Relaxed structures: GaAlP2

A uniaxial stress strained GaAlP2 along [0001]. Positive strain is tensile. The atoms and the rest of the lattice relaxed, so that the only stress is the imposed one.

GaAlP2 (P3m1), -0.5% uniaxial strain along [0001], relaxed in r2SCAN (our DFT code):
{"group": "P3m1", "cell": {"a": 3.858, "c": 6.317}, "sites": [["Al", "1a", 0, 0, 0.4992], ["Ga", "1c", "2/3", "1/3", 0.0008], ["P", "1a", 0, 0, 0.8749], ["P", "1c", "2/3", "1/3", 0.3752]]}

GaAlP2 (P3m1), -0.5% uniaxial strain along [0001], relaxed in PBE (our DFT code):
{"group": "P3m1", "cell": {"a": 3.889, "c": 6.359}, "sites": [["Al", "1a", 0, 0, 0.499], ["Ga", "1c", "2/3", "1/3", 0.0006], ["P", "1a", 0, 0, 0.8743], ["P", "1c", "2/3", "1/3", 0.3761]]}

GaAlP2 (P3m1), -0.5% uniaxial strain along [0001], relaxed in PBE+D3(BJ) (VASP):
{"group": "P3m1", "cell": {"a": 3.846, "c": 6.296}, "sites": [["Al", "1a", 0, 0, 0.4992], ["Ga", "1c", "2/3", "1/3", 0.0008], ["P", "1a", 0, 0, 0.8742], ["P", "1c", "2/3", "1/3", 0.3758]]}

GaAlP2 (P3m1), +0.5% uniaxial strain along [0001], relaxed in r2SCAN (our DFT code):
{"group": "P3m1", "cell": {"a": 3.851, "c": 6.381}, "sites": [["Al", "1a", 0, 0, 0.5], ["Ga", "1c", "2/3", "1/3", 0.0015], ["P", "1a", 0, 0, 0.8742], ["P", "1c", "2/3", "1/3", 0.3743]]}

GaAlP2 (P3m1), +0.5% uniaxial strain along [0001], relaxed in PBE (our DFT code):
{"group": "P3m1", "cell": {"a": 3.882, "c": 6.423}, "sites": [["Al", "1a", 0, 0, 0.4999], ["Ga", "1c", "2/3", "1/3", 0.0013], ["P", "1a", 0, 0, 0.8736], ["P", "1c", "2/3", "1/3", 0.3752]]}

GaAlP2 (P3m1), +0.5% uniaxial strain along [0001], relaxed in PBE+D3(BJ) (VASP):
{"group": "P3m1", "cell": {"a": 3.839, "c": 6.36}, "sites": [["Al", "1a", 0, 0, 0.5001], ["Ga", "1c", "2/3", "1/3", 0.0016], ["P", "1a", 0, 0, 0.8735], ["P", "1c", "2/3", "1/3", 0.3749]]}

GaAlP2 (P3m1), +1% uniaxial strain along [0001], relaxed in r2SCAN (our DFT code):
{"group": "P3m1", "cell": {"a": 3.848, "c": 6.413}, "sites": [["Al", "1a", 0, 0, 0.5004], ["Ga", "1c", "2/3", "1/3", 0.0018], ["P", "1a", 0, 0, 0.8739], ["P", "1c", "2/3", "1/3", 0.3739]]}

GaAlP2 (P3m1), +1% uniaxial strain along [0001], relaxed in PBE (our DFT code):
{"group": "P3m1", "cell": {"a": 3.878, "c": 6.455}, "sites": [["Al", "1a", 0, 0, 0.5003], ["Ga", "1c", "2/3", "1/3", 0.0017], ["P", "1a", 0, 0, 0.8733], ["P", "1c", "2/3", "1/3", 0.3748]]}

GaAlP2 (P3m1), +1% uniaxial strain along [0001], relaxed in PBE+D3(BJ) (VASP):
{"group": "P3m1", "cell": {"a": 3.835, "c": 6.391}, "sites": [["Al", "1a", 0, 0, 0.5006], ["Ga", "1c", "2/3", "1/3", 0.0019], ["P", "1a", 0, 0, 0.8731], ["P", "1c", "2/3", "1/3", 0.3744]]}

GaAlP2 (P3m1), +1% uniaxial strain along [0001], other dimensions held, relaxed in r2SCAN (our DFT code):
{"group": "P3m1", "cell": {"a": 3.855, "c": 6.413}, "sites": [["Al", "1a", 0, 0, 0.5002], ["Ga", "1c", "2/3", "1/3", 0.0017], ["P", "1a", 0, 0, 0.874], ["P", "1c", "2/3", "1/3", 0.374]]}

GaAlP2 (P3m1), +1% uniaxial strain along [0001], other dimensions held, relaxed in PBE (our DFT code):
{"group": "P3m1", "cell": {"a": 3.885, "c": 6.455}, "sites": [["Al", "1a", 0, 0, 0.5001], ["Ga", "1c", "2/3", "1/3", 0.0016], ["P", "1a", 0, 0, 0.8734], ["P", "1c", "2/3", "1/3", 0.3749]]}

GaAlP2 (P3m1), +1% uniaxial strain along [0001], other dimensions held, relaxed in PBE+D3(BJ) (VASP):
{"group": "P3m1", "cell": {"a": 3.842, "c": 6.391}, "sites": [["Al", "1a", 0, 0, 0.5004], ["Ga", "1c", "2/3", "1/3", 0.0018], ["P", "1a", 0, 0, 0.8732], ["P", "1c", "2/3", "1/3", 0.3746]]}
